Relaxed structures: YSc3InN5

One point defect at a time was put into YSc3InN5: N vacancy (next to 1 In and 5 Sc); Sc vacancy (site 3 of 3). The perfect cell has 30 atoms. Its lattice was held, and the atoms relaxed.

YSc3InN5 (Cm), relaxed in LDA (Quantum ESPRESSO):
{"group": "Cm", "cell": {"a": 10.584, "b": 3.225, "c": 7.89, "beta": 118.96}, "sites": [["In", "2a", 0.097, 0.5, 0.3958], ["N", "2a", 0.0018, 0, 0.4979], ["N", "2a", 0.1045, 0.5, 0.9088], ["N", "2a", 0.2, 0, 0.2849], ["N", "2a", 0.3025, 0.5, 0.7186], ["N", "2a", 0.3943, 0, 0.091], ["Sc", "2a", 0.0003, 0, 0.0032], ["Sc", "2a", 0.2043, 0, 0.809], ["Sc", "2a", 0.2962, 0.5, 0.1916], ["Y", "2a", 0.3992, 0, 0.5993]]}

A neutral N vacancy (next to 1 In and 5 Sc) in YSc3InN5 (Cm), 30-atom cell, relaxed in LDA (Quantum ESPRESSO):
29
Lattice="5.292 -4.8368 0.0111 5.292 4.8368 0.0111 -3.8343 0 6.8951" pbc="T T T"
Sc 5.219 -1.704 0.025
Sc 5.219 1.704 0.025
N 3.818 -3.236 0.622
N 3.841 0 0.612
N 3.818 3.236 0.622
Sc 2.384 -1.608 1.327
Sc 2.384 1.608 1.327
Sc 7.747 0 1.469
N 6.291 -1.598 1.901
N 1.008 0 1.919
N 6.291 1.598 1.901
Y 4.805 0 2.744
Y 4.878 -3.241 2.773
Y 4.878 3.241 2.773
N 8.617 0 3.424
N 3.348 -1.63 3.477
N 3.348 1.63 3.477
In 1.953 -3.222 4.17
In 1.953 3.222 4.17
In 2.087 0 4.455
N 0.416 -1.627 4.935
N 5.699 0 4.925
N 0.416 1.627 4.935
Sc 4.391 -1.699 5.526
Sc 4.391 1.699 5.526
Sc -0.959 0 5.6
N 2.918 -3.218 6.251
N 2.918 3.218 6.251
Sc 6.741 0 6.888

A neutral Sc vacancy (site 3 of 3) in YSc3InN5 (Cm), 30-atom cell, spin-polarized, relaxed in LDA (Quantum ESPRESSO):
29
Lattice="5.292 -4.8368 0.0111 5.292 4.8368 0.0111 -3.8343 0 6.8951" pbc="T T T"
N 3.81 -3.246 0.631
N 3.81 0.021 0.631
N 3.884 3.225 0.785
Sc 2.396 -1.612 1.288
Sc 7.694 -0.023 1.298
Sc 2.402 1.635 1.287
N 6.305 -1.612 1.936
N 1.003 0.011 1.928
N 6.295 1.601 1.94
Y 4.824 -3.204 2.812
Y 4.824 -0.021 2.812
Y 4.863 3.225 2.827
N 3.236 -1.612 3.279
N -1.924 -0.002 3.474
N 3.368 1.614 3.485
In 2.028 -3.194 4.222
In 2.028 -0.03 4.222
In 1.891 3.225 4.218
N 5.836 0.137 4.882
N 0.544 1.476 4.871
N 0.448 -1.612 4.979
Sc -0.963 0.054 5.578
Sc 4.329 1.558 5.589
N 2.839 -3.343 6.341
N 2.839 0.118 6.341
N 2.896 3.225 6.263
Sc 1.546 -1.612 6.845
Sc 6.693 -0.039 6.882
Sc 1.401 1.651 6.871
